Relaxed structures from a DFT study of C on Se's site in InSe (R3m)

They can include metastable forms and reference structures, such as a clean host or a free molecule. Learned potentials proposed many of the starting structures, and made any amorphous part.

A periodic cell (CIn24Se23, charge -2), relaxed in r2SCAN+rVV10:
48
Lattice="-8.0384 2.3205 -8.4174 -2.0096 -8.1217 -8.4174 -10.048 1.1602 8.4174" pbc="T T T"
In -10.037 -5.794 -16.812
In -10.045 -5.8 -14.019
Se -10.036 -3.47 -12.771
Se -6.056 -5.81 -9.711
Se -12.046 -2.329 -9.712
Se -8.057 -2.335 -9.708
C -10.063 -5.806 -9.581
In -11.757 -4.811 -8.633
In -8.359 -4.822 -8.641
In -16.028 -4.651 -8.415
In -4.077 -4.664 -8.421
In -10.053 -1.183 -8.434
In -6.077 -1.193 -8.413
In -12.061 -4.63 -5.816
In -8.02 -4.632 -5.818
In -14.033 -1.138 -5.65
In -16.052 -4.662 -5.627
In -4.041 -4.667 -5.632
In -10.046 -1.167 -5.634
In -6.063 -1.173 -5.625
Se -10.038 -5.81 -4.492
Se -14.031 -5.803 -4.377
Se -6.046 -5.806 -4.366
Se -16.057 -2.315 -4.389
Se -12.054 -2.337 -4.379
Se -8.049 -2.345 -4.358
Se -4.013 -2.322 -4.394
Se -14.072 1.17 -4.376
Se -10.047 1.161 -4.351
Se -6.017 1.156 -4.349
Se -8.035 -4.641 -1.257
Se -14.094 -1.171 -1.26
Se -6.036 -1.158 -1.299
Se -1.993 -1.15 -1.25
Se -10.044 -1.146 -1.295
Se -12.042 2.323 -1.294
Se -12.055 -4.63 -1.243
Se -16.069 2.317 -1.244
In -8.039 0.349 -0.23
In -5.997 -3.47 -0.02
In -10.03 -3.432 0.002
In -12.05 0.009 -0.038
In -4.049 0.004 -0.025
In -8.033 -0.026 2.592
In -10.045 -3.448 2.788
In -12.041 0.01 2.755
In -4.025 0.002 2.773
Se -10.035 -1.132 4.043

A periodic cell (CIn24Se23), relaxed in r2SCAN+rVV10:
48
Lattice="-8.0384 2.3205 -8.4174 -2.0096 -8.1217 -8.4174 -10.048 1.1602 8.4174" pbc="T T T"
In -10.059 -5.805 -14.072
Se -10.051 -3.493 -12.782
Se -6.051 -5.801 -9.712
Se -12.049 -2.331 -9.726
Se -8.047 -2.328 -9.703
C -10.054 -5.794 -9.081
In -11.883 -4.729 -8.568
In -8.221 -4.742 -8.578
In -10.059 -1.143 -8.464
In -16.051 -4.648 -8.433
In -12.053 -4.635 -5.729
In -8.036 -4.643 -5.741
In -4.021 -4.648 -5.653
In -14.055 -1.16 -5.666
In -10.049 -1.144 -5.663
In -6.025 -1.148 -5.651
In -16.071 -4.651 -5.642
Se -14.041 -5.805 -4.396
Se -10.041 -5.806 -4.442
Se -6.045 -5.806 -4.408
Se -16.064 -2.324 -4.384
Se -12.047 -2.33 -4.395
Se -8.04 -2.335 -4.417
Se -4.015 -2.323 -4.381
Se -14.087 1.17 -4.417
Se -10.044 1.162 -4.356
Se -6.037 1.169 -4.365
Se -12.062 -4.64 -1.299
Se -8.044 -4.65 -1.292
Se -14.073 -1.161 -1.309
Se -10.029 -1.157 -1.294
Se -6.043 -1.158 -1.309
Se -2.003 -1.148 -1.33
Se -16.067 2.327 -1.289
Se -12.032 2.325 -1.294
In -8.033 0.213 -0.184
In -14.086 -3.483 -0.032
In -10.05 -3.478 -0.024
In -6.025 -3.487 -0.036
In -16.083 -0.004 -0.028
In -12.056 -0.003 -0.045
In -4.025 -0.009 -0.045
In -8.038 0.008 2.664
In -10.051 -3.501 2.766
In -12.055 -0.007 2.753
In -4.01 -0.012 2.752
Se -10.021 -1.164 3.998
In -10.051 1.16 8.385

A periodic cell (CIn24Se23, charge -1, atomic moments summing to 0.5 μB), relaxed in r2SCAN+rVV10:
48
Lattice="-8.0384 2.3205 -8.4174 -2.0096 -8.1217 -8.4174 -10.048 1.1602 8.4174" pbc="T T T"
In -10.05 -5.797 -14.067
Se -10.041 -3.482 -12.788
Se -6.057 -5.804 -9.723
Se -12.051 -2.328 -9.739
Se -8.052 -2.334 -9.719
C -10.059 -5.8 -9.146
In -8.24 -4.75 -8.566
In -11.875 -4.741 -8.576
In -10.058 -1.169 -8.458
In -16.041 -4.653 -8.433
In -4.062 -4.653 -8.434
In -6.058 -1.181 -8.436
In -12.055 -4.634 -5.762
In -8.026 -4.635 -5.754
In -14.043 -1.152 -5.672
In -10.048 -1.166 -5.659
In -16.049 -4.66 -5.643
In -4.036 -4.657 -5.643
In -6.044 -1.163 -5.645
Se -14.034 -5.803 -4.378
Se -10.04 -5.803 -4.447
Se -6.041 -5.805 -4.375
Se -16.058 -2.322 -4.398
Se -12.052 -2.33 -4.389
Se -8.043 -2.331 -4.381
Se -4.007 -2.317 -4.397
Se -14.074 1.165 -4.398
Se -10.045 1.163 -4.381
Se -6.026 1.168 -4.375
Se -12.07 -4.633 -1.282
Se -8.042 -4.648 -1.288
Se -14.084 -1.167 -1.286
Se -10.036 -1.156 -1.306
Se -6.037 -1.154 -1.323
Se -2.004 -1.154 -1.296
Se -16.068 2.317 -1.277
Se -12.041 2.318 -1.312
In -8.035 0.22 -0.172
In -12.055 -6.959 -0.019
In -10.046 -3.464 -0.023
In -6.017 -3.476 -0.045
In -12.049 0.001 -0.046
In -4.038 -0.001 -0.041
In -8.03 0 2.643
In -12.038 0.009 2.748
In -10.044 -3.476 2.765
In -4.025 0.004 2.755
Se -10.025 -1.152 4.016

A periodic cell (CIn24Se23, charge -2), relaxed in r2SCAN+rVV10:
48
Lattice="-8.0384 2.3205 -8.4174 -2.0096 -8.1217 -8.4174 -10.048 1.1602 8.4174" pbc="T T T"
In -10.028 -5.796 -14.093
Se -10.03 -3.462 -12.851
Se -6.053 -5.803 -9.726
Se -12.045 -2.345 -9.728
Se -8.052 -2.338 -9.734
Se -10.046 -5.802 -9.606
In -16.057 -4.653 -8.494
In -4.043 -4.667 -8.458
In -6.069 -1.163 -8.46
In -10.05 -1.185 -8.449
In -12.083 -4.641 -8.293
In -8.022 -4.625 -8.287
In -16.015 -4.655 -5.703
In -4.077 -4.665 -5.667
In -10.042 -1.181 -5.651
In -6.069 -1.203 -5.672
In -14.038 -1.134 -5.693
In -11.753 -4.807 -5.472
In -8.349 -4.813 -5.465
C -10.052 -5.802 -4.533
Se -14.044 -5.804 -4.395
Se -6.053 -5.808 -4.373
Se -16.063 -2.321 -4.444
Se -12.056 -2.322 -4.403
Se -8.048 -2.334 -4.371
Se -4.018 -2.327 -4.425
Se -14.064 1.163 -4.384
Se -10.031 1.172 -4.415
Se -5.995 1.156 -4.434
Se -12.061 -4.641 -1.322
Se -8.036 -4.642 -1.335
Se -14.087 -1.169 -1.291
Se -6.039 -1.158 -1.32
Se -2.017 -1.165 -1.289
Se -10.036 -1.138 -1.31
Se -16.083 2.32 -1.329
Se -12.038 2.315 -1.331
In -10.045 -3.464 -0.068
In -6.008 -3.483 -0.065
In -12.055 0.007 -0.05
In -4.047 0.002 -0.035
In -8.028 -0.026 0.126
In -10.025 -3.428 2.719
In -12.037 0.015 2.744
In -4.041 0.012 2.763
In -8.019 0.351 2.945
Se -10.034 -1.139 4.01
In -10.046 1.161 8.37

A periodic cell (CIn24Se23), relaxed in r2SCAN+rVV10:
48
Lattice="-8.0384 2.3205 -8.4174 -2.0096 -8.1217 -8.4174 -10.048 1.1602 8.4174" pbc="T T T"
In -10.042 -5.805 -14.073
Se -10.048 -3.478 -12.812
Se -10.053 -5.79 -9.665
Se -6.055 -5.794 -9.691
Se -12.057 -2.329 -9.712
Se -8.047 -2.324 -9.681
In -16.072 -4.64 -8.45
In -12.062 -4.623 -8.368
In -8.05 -4.638 -8.359
In -10.066 -1.14 -8.439
In -16.044 -4.65 -5.657
In -4.042 -4.647 -5.661
In -14.055 -1.172 -5.654
In -6.037 -1.163 -5.67
In -10.052 -1.159 -5.642
In -8.219 -4.753 -5.512
In -11.875 -4.742 -5.536
C -10.056 -5.814 -5.023
Se -14.034 -5.805 -4.38
Se -6.043 -5.808 -4.384
Se -16.069 -2.331 -4.382
Se -12.044 -2.342 -4.373
Se -8.038 -2.338 -4.402
Se -4.036 -2.33 -4.378
Se -14.071 1.159 -4.385
Se -10.032 1.161 -4.364
Se -6.013 1.158 -4.39
Se -12.054 -4.651 -1.316
Se -8.039 -4.644 -1.312
Se -14.062 -1.154 -1.302
Se -10.031 -1.151 -1.265
Se -2.011 -1.151 -1.318
Se -6.053 -1.146 -1.27
Se -16.075 2.346 -1.325
Se -12.037 2.325 -1.277
In -14.067 -3.485 -0.04
In -10.049 -3.491 -0.035
In -6.027 -3.483 -0.029
In -16.077 0.024 -0.046
In -12.062 0.001 -0.011
In -4.017 -0.005 -0.019
In -8.041 0.019 0.056
In -10.034 -3.484 2.753
In -12.054 -0.012 2.789
In -4.013 -0.008 2.774
In -8.036 0.196 2.908
Se -10.026 -1.173 4.034
In -10.051 1.156 8.383

A periodic cell (CIn24Se23, charge -1, atomic moments summing to 0.5 μB), relaxed in r2SCAN+rVV10:
48
Lattice="-8.0384 2.3205 -8.4174 -2.0096 -8.1217 -8.4174 -10.048 1.1602 8.4174" pbc="T T T"
In -10.025 -5.796 -14.081
Se -10.03 -3.464 -12.832
Se -6.054 -5.796 -9.71
Se -12.049 -2.334 -9.72
Se -8.046 -2.339 -9.702
Se -10.048 -5.791 -9.648
In -16.059 -4.646 -8.476
In -10.053 -1.167 -8.438
In -12.065 -4.629 -8.339
In -8.039 -4.64 -8.317
In -16.021 -4.652 -5.687
In -4.045 -4.65 -5.67
In -14.037 -1.156 -5.663
In -6.045 -1.172 -5.673
In -10.043 -1.172 -5.644
In -8.228 -4.757 -5.494
In -11.853 -4.748 -5.531
C -10.046 -5.807 -4.943
Se -14.036 -5.801 -4.379
Se -6.026 -5.804 -4.366
Se -16.059 -2.327 -4.412
Se -12.044 -2.331 -4.374
Se -8.033 -2.327 -4.378
Se -4.021 -2.324 -4.403
Se -14.056 1.165 -4.381
Se -10.022 1.167 -4.39
Se -5.994 1.164 -4.41
Se -12.053 -4.647 -1.312
Se -8.031 -4.632 -1.31
Se -14.07 -1.156 -1.299
Se -2.01 -1.16 -1.296
Se -10.029 -1.143 -1.299
Se -6.04 -1.147 -1.289
Se -16.075 2.333 -1.325
Se -12.031 2.321 -1.304
In -14.08 -3.491 -0.045
In -10.047 -3.466 -0.047
In -6.005 -3.474 -0.037
In -16.096 0.006 -0.045
In -12.049 0.002 -0.03
In -4.025 0.005 -0.023
In -8.038 0.005 0.077
In -10.021 -3.452 2.737
In -12.042 0.007 2.765
In -4.014 0.009 2.771
In -8.027 0.216 2.894
Se -10.032 -1.155 4.032
In -10.044 1.157 8.383

A periodic cell (CIn64Se63), relaxed in r2SCAN+rVV10:
128
Lattice="-16.0767 0 0 -8.0384 -13.9229 0 -8.0384 -4.641 16.8348" pbc="T T T"
In -24.117 -13.921 2.764
In -20.103 -13.922 2.78
In -16.078 -13.919 2.772
In -12.054 -13.921 2.781
In -22.112 -10.445 2.781
In -18.089 -10.44 2.769
In -14.071 -10.441 2.769
In -10.047 -10.445 2.78
In -20.098 -6.96 2.772
In -16.081 -6.961 2.77
In -12.06 -6.96 2.773
In -8.043 -6.961 2.771
In -18.085 -3.473 2.782
In -14.071 -3.473 2.78
In -10.053 -3.481 2.77
In -6.031 -3.479 2.77
Se -20.097 -11.601 4.046
Se -16.08 -11.599 4.042
Se -12.062 -11.599 4.046
Se -18.089 -8.122 4.043
Se -14.071 -8.121 4.041
Se -10.05 -8.122 4.046
Se -6.032 -8.121 4.044
Se -16.077 -4.643 4.045
Se -12.062 -4.64 4.046
Se -8.041 -4.64 4.041
Se -4.02 -4.638 4.043
Se -10.05 -1.16 4.043
Se -6.029 -1.159 4.044
Se -8.041 -11.616 4.059
Se -14.081 -1.151 4.059
Se -1.999 -1.151 4.06
Se -20.124 -13.918 7.13
Se -16.074 -13.923 7.12
Se -12.027 -13.913 7.133
Se -22.115 -10.464 7.133
Se -10.035 -10.464 7.132
Se -18.082 -10.438 7.117
Se -14.063 -10.437 7.116
Se -20.097 -6.96 7.118
Se -16.073 -6.96 7.113
Se -12.054 -6.959 7.121
Se -8.034 -6.954 7.115
Se -18.063 -3.462 7.13
Se -14.082 -3.46 7.127
Se -10.042 -3.48 7.114
Se -6.028 -3.479 7.116
C -24.113 -13.918 7.783
In -24.11 -16.03 8.259
In -25.942 -12.861 8.276
In -22.285 -12.863 8.272
In -18.1 -12.761 8.383
In -14.052 -12.758 8.385
In -20.1 -9.291 8.387
In -16.072 -9.279 8.391
In -12.048 -9.291 8.387
In -8.036 -9.276 8.386
In -18.077 -5.792 8.385
In -14.073 -5.789 8.386
In -10.045 -5.798 8.39
In -6.025 -5.798 8.391
In -12.055 -2.32 8.381
In -8.036 -2.318 8.39
In -4.014 -2.318 8.381
In -24.116 -16.237 11.102
In -26.125 -12.759 11.114
In -22.107 -12.762 11.113
In -28.136 -16.244 11.169
In -20.087 -16.241 11.169
In -16.077 -16.243 11.181
In -18.091 -12.763 11.17
In -14.062 -12.763 11.172
In -24.111 -9.271 11.175
In -20.098 -9.284 11.174
In -16.074 -9.283 11.18
In -12.059 -9.283 11.174
In -22.107 -5.8 11.181
In -18.081 -5.796 11.172
In -14.072 -5.798 11.172
In -10.048 -5.8 11.18
Se -24.116 -13.923 12.399
Se -20.111 -13.917 12.43
Se -16.077 -13.917 12.442
Se -12.042 -13.92 12.429
Se -22.109 -10.457 12.431
Se -10.043 -10.452 12.428
Se -18.088 -10.445 12.448
Se -20.09 -6.961 12.442
Se -16.078 -6.962 12.449
Se -12.063 -6.962 12.444
Se -18.073 -3.467 12.425
Se -14.078 -3.465 12.419
Se -14.066 -10.447 12.451
Se -8.04 -6.959 12.458
Se -10.05 -3.48 12.454
Se -6.025 -3.477 12.452
Se -28.139 -16.242 15.546
Se -24.119 -16.24 15.539
Se -20.099 -16.243 15.547
Se -16.08 -16.239 15.545
Se -26.127 -12.761 15.539
Se -22.111 -12.762 15.542
Se -18.093 -12.766 15.547
Se -14.069 -12.767 15.55
Se -24.119 -9.28 15.546
Se -20.104 -9.281 15.547
Se -16.078 -9.281 15.543
Se -12.054 -9.28 15.545
Se -22.105 -5.802 15.547
Se -18.092 -5.796 15.547
Se -14.067 -5.796 15.545
Se -10.051 -5.801 15.55
In -26.127 -15.08 16.814
In -22.111 -15.082 16.814
In -18.089 -15.084 16.822
In -14.072 -15.085 16.823
In -24.12 -11.602 16.815
In -20.102 -11.602 16.817
In -16.082 -11.602 16.815
In -12.058 -11.602 16.816
In -22.11 -8.12 16.822
In -18.089 -8.121 16.814
In -14.068 -8.12 16.814
In -10.05 -8.12 16.824
In -20.1 -4.638 16.822
In -16.079 -4.637 16.815
In -12.06 -4.64 16.823
In -8.039 -4.638 16.81

A periodic cell (CIn64Se63, charge -1, atomic moments summing to 0.5 μB), relaxed in r2SCAN+rVV10:
128
Lattice="-16.0767 0 0 -8.0384 -13.9229 0 -8.0384 -4.641 16.8348" pbc="T T T"
In -24.117 -13.921 2.762
In -20.107 -13.922 2.772
In -16.079 -13.925 2.759
In -12.051 -13.925 2.773
In -22.113 -10.447 2.773
In -18.09 -10.442 2.757
In -14.07 -10.444 2.758
In -10.045 -10.447 2.774
In -20.101 -6.958 2.759
In -16.081 -6.96 2.758
In -12.059 -6.96 2.761
In -8.044 -6.959 2.759
In -18.088 -3.471 2.774
In -14.072 -3.472 2.774
In -10.05 -3.483 2.759
In -6.033 -3.481 2.759
Se -20.096 -11.6 4.038
Se -16.081 -11.604 4.029
Se -12.063 -11.601 4.037
Se -18.091 -8.122 4.029
Se -14.071 -8.123 4.028
Se -10.051 -8.121 4.033
Se -6.034 -8.119 4.03
Se -16.08 -4.643 4.036
Se -12.059 -4.641 4.033
Se -8.041 -4.641 4.032
Se -4.024 -4.64 4.032
Se -10.052 -1.162 4.03
Se -6.032 -1.162 4.03
Se -8.04 -11.613 4.053
Se -14.08 -1.153 4.053
Se -1.999 -1.153 4.055
Se -20.123 -13.922 7.101
Se -16.076 -13.911 7.129
Se -12.029 -13.921 7.101
Se -22.12 -10.466 7.101
Se -10.031 -10.46 7.104
Se -18.086 -10.44 7.116
Se -14.062 -10.443 7.114
Se -20.083 -6.966 7.13
Se -16.076 -6.958 7.114
Se -12.066 -6.965 7.127
Se -8.037 -6.961 7.12
Se -18.073 -3.455 7.098
Se -14.074 -3.456 7.103
Se -10.049 -3.477 7.118
Se -6.024 -3.478 7.121
C -24.115 -13.922 7.695
In -24.114 -16.011 8.253
In -25.924 -12.876 8.258
In -22.306 -12.877 8.26
In -20.111 -16.229 8.374
In -18.126 -12.77 8.375
In -14.027 -12.771 8.375
In -20.124 -9.311 8.376
In -16.072 -9.28 8.38
In -12.03 -9.309 8.377
In -8.034 -9.299 8.374
In -18.072 -5.759 8.375
In -14.078 -5.763 8.376
In -10.051 -5.801 8.379
In -6.023 -5.802 8.38
In -8.038 -2.315 8.38
In -3.998 -2.307 8.372
In -24.114 -16.238 11.063
In -26.122 -12.761 11.066
In -22.112 -12.765 11.068
In -28.121 -16.235 11.161
In -20.113 -16.233 11.164
In -16.08 -16.242 11.165
In -18.103 -12.774 11.161
In -14.051 -12.773 11.16
In -24.114 -9.299 11.164
In -20.114 -9.289 11.161
In -16.077 -9.28 11.163
In -12.041 -9.293 11.162
In -22.107 -5.803 11.165
In -18.089 -5.782 11.161
In -14.067 -5.78 11.162
In -10.048 -5.801 11.164
Se -24.119 -13.924 12.393
Se -20.112 -13.915 12.431
Se -16.077 -13.92 12.427
Se -12.045 -13.918 12.428
Se -22.107 -10.458 12.431
Se -10.045 -10.457 12.433
Se -18.091 -10.445 12.423
Se -14.067 -10.445 12.426
Se -20.096 -6.963 12.428
Se -16.078 -6.957 12.425
Se -12.061 -6.964 12.424
Se -8.04 -6.966 12.43
Se -18.075 -3.472 12.426
Se -14.081 -3.471 12.432
Se -10.054 -3.479 12.429
Se -6.029 -3.48 12.426
Se -28.137 -16.243 15.543
Se -24.114 -16.24 15.531
Se -20.091 -16.243 15.541
Se -16.076 -16.239 15.538
Se -26.122 -12.761 15.53
Se -22.105 -12.761 15.534
Se -18.087 -12.765 15.539
Se -14.066 -12.763 15.541
Se -24.113 -9.276 15.54
Se -20.099 -9.28 15.538
Se -16.075 -9.28 15.536
Se -12.054 -9.279 15.538
Se -22.103 -5.8 15.538
Se -18.088 -5.798 15.54
Se -14.065 -5.797 15.536
Se -10.049 -5.8 15.542
In -26.122 -15.08 16.803
In -22.105 -15.082 16.804
In -18.084 -15.083 16.817
In -14.068 -15.083 16.817
In -24.115 -11.601 16.804
In -20.098 -11.602 16.808
In -16.078 -11.601 16.807
In -12.051 -11.602 16.806
In -22.105 -8.118 16.816
In -18.086 -8.121 16.806
In -14.066 -8.119 16.806
In -10.046 -8.12 16.816
In -20.097 -4.639 16.815
In -16.075 -4.634 16.805
In -12.058 -4.639 16.816
In -8.036 -4.638 16.807

A periodic cell (CIn24Se23), relaxed in HSE06:
48
Lattice="-8.0384 2.3205 -8.4174 -2.0096 -8.1217 -8.4174 -10.048 1.1602 8.4174" pbc="T T T"
In -10.054 -5.804 -14.083
Se -10.05 -3.5 -12.8
Se -6.069 -5.802 -9.694
Se -12.048 -2.343 -9.697
Se -8.055 -2.339 -9.686
C -10.049 -5.8 -9.044
In -11.876 -4.736 -8.559
In -8.222 -4.741 -8.566
In -10.057 -1.15 -8.455
In -16.052 -4.65 -8.434
In -4.052 -4.644 -8.445
In -6.039 -1.176 -8.442
In -8.054 -4.651 -5.736
In -12.04 -4.642 -5.728
In -4.013 -4.644 -5.657
In -14.06 -1.167 -5.674
In -10.049 -1.139 -5.666
In -6.023 -1.148 -5.656
In -16.073 -4.646 -5.649
Se -14.086 1.166 -4.451
Se -14.039 -5.803 -4.431
Se -10.045 -5.801 -4.434
Se -6.045 -5.799 -4.443
Se -16.068 -2.323 -4.404
Se -12.045 -2.334 -4.428
Se -8.039 -2.339 -4.448
Se -4.015 -2.322 -4.402
Se -10.038 1.17 -4.379
Se -6.036 1.17 -4.389
Se -8.043 -4.652 -1.275
Se -12.066 -4.628 -1.273
Se -14.069 -1.161 -1.284
Se -2.001 -1.155 -1.302
Se -10.029 -1.149 -1.277
Se -6.049 -1.141 -1.283
Se -16.067 2.316 -1.27
Se -12.022 2.328 -1.272
In -8.039 0.209 -0.17
In -10.044 -3.473 -0.022
In -6.03 -3.482 -0.038
In -12.053 0 -0.04
In -4.02 -0.007 -0.041
In -12.058 -0.008 2.746
In -8.034 0.03 2.672
In -4.009 -0.01 2.746
In -10.054 -3.503 2.762
Se -10.016 -1.16 3.964
In -10.046 1.164 8.383

A periodic cell (CIn24Se23, charge -1, net moment 1 μB), relaxed in HSE06:
48
Lattice="-8.0384 2.3205 -8.4174 -2.0096 -8.1217 -8.4174 -10.048 1.1602 8.4174" pbc="T T T"
In -10.046 -5.801 -14.077
Se -10.042 -3.489 -12.811
Se -6.061 -5.806 -9.704
Se -12.052 -2.335 -9.707
Se -8.057 -2.34 -9.694
C -10.053 -5.802 -9.112
In -11.866 -4.75 -8.569
In -8.24 -4.756 -8.561
In -16.038 -4.66 -8.435
In -4.066 -4.659 -8.434
In -10.058 -1.174 -8.449
In -6.061 -1.186 -8.433
In -12.047 -4.638 -5.765
In -8.042 -4.644 -5.76
In -16.054 -4.651 -5.651
In -14.043 -1.15 -5.676
In -10.047 -1.164 -5.66
In -4.03 -4.651 -5.648
In -6.042 -1.161 -5.65
Se -14.038 -5.802 -4.415
Se -10.044 -5.802 -4.449
Se -6.043 -5.799 -4.411
Se -16.061 -2.315 -4.422
Se -12.052 -2.333 -4.419
Se -8.04 -2.337 -4.414
Se -4.009 -2.315 -4.418
Se -14.078 1.164 -4.422
Se -10.041 1.167 -4.402
Se -6.024 1.169 -4.398
Se -8.044 -4.651 -1.26
Se -12.065 -4.628 -1.259
Se -14.08 -1.169 -1.257
Se -2.008 -1.158 -1.267
Se -10.039 -1.146 -1.284
Se -6.039 -1.147 -1.293
Se -16.069 2.313 -1.256
Se -12.034 2.319 -1.292
In -8.037 0.225 -0.162
In -12.054 -6.957 -0.023
In -10.044 -3.454 -0.021
In -6.019 -3.474 -0.042
In -12.048 0.006 -0.041
In -4.039 0.003 -0.035
In -8.025 0.012 2.641
In -12.039 0.004 2.744
In -10.048 -3.473 2.762
In -4.028 0.003 2.755
Se -10.019 -1.149 3.987

A periodic cell (CIn24Se23, charge -2), relaxed in HSE06:
48
Lattice="-8.0384 2.3205 -8.4174 -2.0096 -8.1217 -8.4174 -10.048 1.1602 8.4174" pbc="T T T"
In -10.038 -5.795 -16.805
In -10.042 -5.8 -14.018
Se -10.035 -3.472 -12.791
Se -6.055 -5.812 -9.688
Se -12.049 -2.328 -9.68
Se -8.062 -2.337 -9.681
C -10.059 -5.807 -9.558
In -11.749 -4.819 -8.636
In -8.362 -4.828 -8.642
In -16.026 -4.656 -8.413
In -4.078 -4.667 -8.416
In -10.055 -1.183 -8.429
In -6.08 -1.199 -8.412
In -12.057 -4.634 -5.826
In -8.03 -4.637 -5.826
In -14.032 -1.144 -5.654
In -16.052 -4.657 -5.632
In -4.033 -4.66 -5.633
In -10.049 -1.167 -5.638
In -6.055 -1.168 -5.629
Se -10.042 -5.806 -4.503
Se -14.033 -5.801 -4.404
Se -6.042 -5.801 -4.399
Se -16.061 -2.313 -4.412
Se -12.053 -2.342 -4.404
Se -8.045 -2.343 -4.392
Se -4.011 -2.32 -4.413
Se -14.077 1.164 -4.402
Se -10.047 1.161 -4.379
Se -6.013 1.158 -4.372
Se -6.031 -1.153 -1.271
Se -10.047 -1.141 -1.272
Se -12.042 2.318 -1.269
Se -12.055 -4.632 -1.217
Se -8.041 -4.645 -1.231
Se -14.09 -1.173 -1.231
Se -1.995 -1.15 -1.224
Se -16.071 2.315 -1.217
In -8.038 0.355 -0.231
In -6.005 -3.467 -0.018
In -10.032 -3.426 0.003
In -12.048 0.009 -0.031
In -4.048 0.006 -0.018
In -8.028 -0.014 2.584
In -10.049 -3.45 2.783
In -12.041 0.009 2.755
In -4.029 0 2.774
Se -10.029 -1.134 4.012

A periodic cell (CIn24Se23), relaxed in DD-RSH-CAM:
48
Lattice="-8.0384 2.3205 -8.4174 -2.0096 -8.1217 -8.4174 -10.048 1.1602 8.4174" pbc="T T T"
In -10.054 -5.804 -14.076
Se -10.05 -3.502 -12.789
Se -6.069 -5.804 -9.706
Se -12.048 -2.342 -9.709
Se -8.056 -2.338 -9.699
C -10.049 -5.8 -9.05
In -11.881 -4.734 -8.567
In -8.217 -4.738 -8.575
In -4.053 -4.643 -8.454
In -10.057 -1.149 -8.464
In -16.051 -4.65 -8.443
In -8.056 -4.653 -5.725
In -12.038 -4.643 -5.716
In -14.06 -1.168 -5.665
In -10.048 -1.139 -5.657
In -16.072 -4.646 -5.64
In -4.013 -4.645 -5.647
In -6.023 -1.148 -5.647
Se -14.038 -5.803 -4.421
Se -10.045 -5.8 -4.419
Se -6.045 -5.799 -4.432
Se -16.068 -2.323 -4.394
Se -12.044 -2.334 -4.417
Se -8.039 -2.34 -4.439
Se -4.015 -2.322 -4.392
Se -14.086 1.166 -4.441
Se -10.037 1.17 -4.369
Se -6.037 1.171 -4.379
Se -8.044 -4.652 -1.286
Se -12.066 -4.627 -1.284
Se -14.07 -1.161 -1.294
Se -2.001 -1.155 -1.314
Se -10.03 -1.149 -1.29
Se -6.047 -1.141 -1.295
Se -16.066 2.315 -1.28
Se -12.022 2.327 -1.285
In -8.04 0.203 -0.178
In -4.02 -0.007 -0.05
In -10.044 -3.473 -0.031
In -6.03 -3.482 -0.047
In -16.087 -0.016 -0.034
In -12.054 0 -0.049
In -8.033 0.032 2.683
In -10.054 -3.504 2.771
In -12.058 -0.008 2.755
In -4.009 -0.01 2.756
Se -10.015 -1.16 3.974
In -10.046 1.164 8.372

A periodic cell (CIn24Se23, charge -1, net moment 1 μB), relaxed in DD-RSH-CAM:
48
Lattice="-8.0384 2.3205 -8.4174 -2.0096 -8.1217 -8.4174 -10.048 1.1602 8.4174" pbc="T T T"
In -10.046 -5.801 -14.069
Se -10.042 -3.49 -12.801
Se -6.061 -5.806 -9.715
Se -12.053 -2.333 -9.717
Se -8.057 -2.339 -9.705
C -10.054 -5.802 -9.122
In -8.238 -4.755 -8.57
In -11.868 -4.749 -8.579
In -10.059 -1.174 -8.459
In -16.038 -4.659 -8.444
In -4.066 -4.658 -8.443
In -6.061 -1.186 -8.442
In -12.047 -4.638 -5.756
In -8.042 -4.644 -5.751
In -14.043 -1.15 -5.667
In -10.046 -1.164 -5.65
In -16.054 -4.651 -5.642
In -4.029 -4.651 -5.638
In -6.042 -1.161 -5.64
Se -14.037 -5.802 -4.405
Se -10.044 -5.802 -4.438
Se -6.043 -5.799 -4.4
Se -16.06 -2.315 -4.413
Se -12.052 -2.333 -4.408
Se -8.04 -2.338 -4.403
Se -4.008 -2.315 -4.408
Se -14.078 1.163 -4.411
Se -10.04 1.167 -4.393
Se -6.024 1.169 -4.388
Se -8.045 -4.652 -1.271
Se -12.065 -4.627 -1.269
Se -14.08 -1.169 -1.267
Se -2.008 -1.158 -1.278
Se -10.04 -1.147 -1.295
Se -6.038 -1.148 -1.303
Se -16.069 2.313 -1.265
Se -12.035 2.319 -1.304
In -8.037 0.222 -0.171
In -6.02 -3.474 -0.051
In -12.048 0.007 -0.05
In -12.054 -6.956 -0.033
In -10.044 -3.453 -0.029
In -4.039 0.004 -0.044
In -8.025 0.012 2.651
In -10.048 -3.473 2.771
In -12.039 0.004 2.753
In -4.028 0.003 2.765
Se -10.018 -1.149 3.997

A periodic cell (CIn24Se23, charge -2), relaxed in DD-RSH-CAM:
48
Lattice="-8.0384 2.3205 -8.4174 -2.0096 -8.1217 -8.4174 -10.048 1.1602 8.4174" pbc="T T T"
In -10.038 -5.795 -16.818
In -10.043 -5.799 -14.012
Se -10.036 -3.47 -12.783
Se -6.058 -5.811 -9.699
Se -12.046 -2.329 -9.7
Se -8.059 -2.336 -9.695
C -10.063 -5.806 -9.569
In -11.758 -4.812 -8.64
In -8.36 -4.823 -8.647
In -16.029 -4.652 -8.421
In -4.078 -4.664 -8.428
In -10.053 -1.184 -8.44
In -6.078 -1.194 -8.42
In -12.059 -4.629 -5.808
In -8.02 -4.631 -5.81
In -16.052 -4.662 -5.62
In -4.039 -4.665 -5.624
In -10.046 -1.166 -5.627
In -6.061 -1.172 -5.618
In -14.031 -1.136 -5.643
Se -10.037 -5.81 -4.504
Se -14.031 -5.802 -4.391
Se -6.045 -5.805 -4.38
Se -16.057 -2.314 -4.404
Se -12.053 -2.337 -4.391
Se -8.048 -2.344 -4.373
Se -4.012 -2.322 -4.406
Se -14.071 1.17 -4.389
Se -10.046 1.162 -4.366
Se -6.016 1.156 -4.361
Se -6.035 -1.158 -1.287
Se -10.046 -1.147 -1.282
Se -12.044 2.322 -1.281
Se -12.055 -4.631 -1.23
Se -8.037 -4.642 -1.245
Se -14.093 -1.171 -1.248
Se -1.995 -1.151 -1.238
Se -16.069 2.317 -1.231
In -8.04 0.348 -0.237
In -5.998 -3.471 -0.027
In -10.031 -3.433 -0.003
In -12.051 0.008 -0.044
In -4.049 0.003 -0.031
In -8.031 -0.025 2.599
In -10.046 -3.447 2.796
In -12.041 0.011 2.762
In -4.025 0.002 2.781
Se -10.034 -1.132 4.028
